Relaxed structures: WSnSe4

In WSnSe4, every Sn atom was replaced by Zr, Hf or Pt. Each began in the structure of WSnSe4, and the atoms and the lattice relaxed within its symmetry.

WSnSe4 (P3m1), unstable to distortion according to a learned potential, relaxed in LDA (VASP):
{"group": "P3m1", "cell": {"a": 3.57, "c": 12.078}, "sites": [["Se", "1a", 0, 0, 0.7529], ["Se", "1b", "1/3", "2/3", 0.5003], ["Se", "1b", "1/3", "2/3", 0.9855], ["Se", "1c", "2/3", "1/3", 0.261], ["Sn", "1a", 0, 0, 0.1235], ["W", "1c", "2/3", "1/3", 0.6268]]}

WZrSe4 (P3m1), unstable to distortion according to a learned potential, relaxed in r2SCAN+rVV10 (our DFT code):
{"group": "P3m1", "cell": {"a": 3.58, "c": 12.537}, "sites": [["Se", "1a", 0, 0, 0.7475], ["Se", "1b", "1/3", "2/3", 0.5017], ["Se", "1b", "1/3", "2/3", 0.9926], ["Se", "1c", "2/3", "1/3", 0.258], ["W", "1c", "2/3", "1/3", 0.6247], ["Zr", "1a", 0, 0, 0.1255]]}

WZrSe4 (P3m1), unstable to distortion according to a learned potential, relaxed in rVV10 (our DFT code):
{"group": "P3m1", "cell": {"a": 3.621, "c": 12.574}, "sites": [["Se", "1a", 0, 0, 0.7503], ["Se", "1b", "1/3", "2/3", 0.4994], ["Se", "1b", "1/3", "2/3", 0.9904], ["Se", "1c", "2/3", "1/3", 0.2597], ["W", "1c", "2/3", "1/3", 0.6249], ["Zr", "1a", 0, 0, 0.1254]]}

WHfSe4 (P3m1), unstable to distortion according to a learned potential, relaxed in r2SCAN+rVV10 (our DFT code):
{"group": "P3m1", "cell": {"a": 3.568, "c": 12.555}, "sites": [["Hf", "1a", 0, 0, 0.1256], ["Se", "1a", 0, 0, 0.7476], ["Se", "1b", "1/3", "2/3", 0.5014], ["Se", "1b", "1/3", "2/3", 0.995], ["Se", "1c", "2/3", "1/3", 0.2558], ["W", "1c", "2/3", "1/3", 0.6246]]}

WHfSe4 (P3m1), unstable to distortion according to a learned potential, relaxed in rVV10 (our DFT code):
{"group": "P3m1", "cell": {"a": 3.616, "c": 12.573}, "sites": [["Hf", "1a", 0, 0, 0.1254], ["Se", "1a", 0, 0, 0.7503], ["Se", "1b", "1/3", "2/3", 0.4992], ["Se", "1b", "1/3", "2/3", 0.9926], ["Se", "1c", "2/3", "1/3", 0.2577], ["W", "1c", "2/3", "1/3", 0.6249]]}

WHfSe4 (P3m1), unstable to distortion according to a learned potential, relaxed in LDA (VASP):
{"group": "P3m1", "cell": {"a": 3.469, "c": 12.236}, "sites": [["Hf", "1a", 0, 0, 0.1259], ["Se", "1a", 0, 0, 0.7536], ["Se", "1b", "1/3", "2/3", 0.4951], ["Se", "1b", "1/3", "2/3", 0.9893], ["Se", "1c", "2/3", "1/3", 0.2617], ["W", "1c", "2/3", "1/3", 0.6244]]}

WPtSe4 (P3m1), unstable to distortion according to a learned potential, relaxed in r2SCAN+rVV10 (our DFT code):
{"group": "P3m1", "cell": {"a": 3.543, "c": 11.989}, "sites": [["Pt", "1a", 0, 0, 0.1245], ["Se", "1a", 0, 0, 0.7555], ["Se", "1b", "1/3", "2/3", 0.007], ["Se", "1b", "1/3", "2/3", 0.4958], ["Se", "1c", "2/3", "1/3", 0.2416], ["W", "1c", "2/3", "1/3", 0.6256]]}

WPtSe4 (P3m1), unstable to distortion according to a learned potential, relaxed in rVV10 (our DFT code):
{"group": "P3m1", "cell": {"a": 3.614, "c": 11.961}, "sites": [["Pt", "1a", 0, 0, 0.1248], ["Se", "1a", 0, 0, 0.7575], ["Se", "1b", "1/3", "2/3", 0.0045], ["Se", "1b", "1/3", "2/3", 0.4933], ["Se", "1c", "2/3", "1/3", 0.2444], ["W", "1c", "2/3", "1/3", 0.6254]]}

WPtSe4 (P3m1), held on the lattice of WSnSe4, relaxed in r2SCAN+rVV10 (our DFT code):
{"group": "P3m1", "cell": {"a": 3.617, "c": 12.528}, "sites": [["Pt", "1a", 0, 0, 0.1237], ["Se", "1a", 0, 0, 0.7482], ["Se", "1b", "1/3", "2/3", 0.0143], ["Se", "1b", "1/3", "2/3", 0.5044], ["Se", "1c", "2/3", "1/3", 0.2329], ["W", "1c", "2/3", "1/3", 0.6263]]}

WPtSe4 (P3m1), held on the lattice of WSnSe4, relaxed in rVV10 (our DFT code):
{"group": "P3m1", "cell": {"a": 3.692, "c": 12.469}, "sites": [["Pt", "1a", 0, 0, 0.1241], ["Se", "1a", 0, 0, 0.7502], ["Se", "1b", "1/3", "2/3", 0.0118], ["Se", "1b", "1/3", "2/3", 0.5017], ["Se", "1c", "2/3", "1/3", 0.2363], ["W", "1c", "2/3", "1/3", 0.626]]}
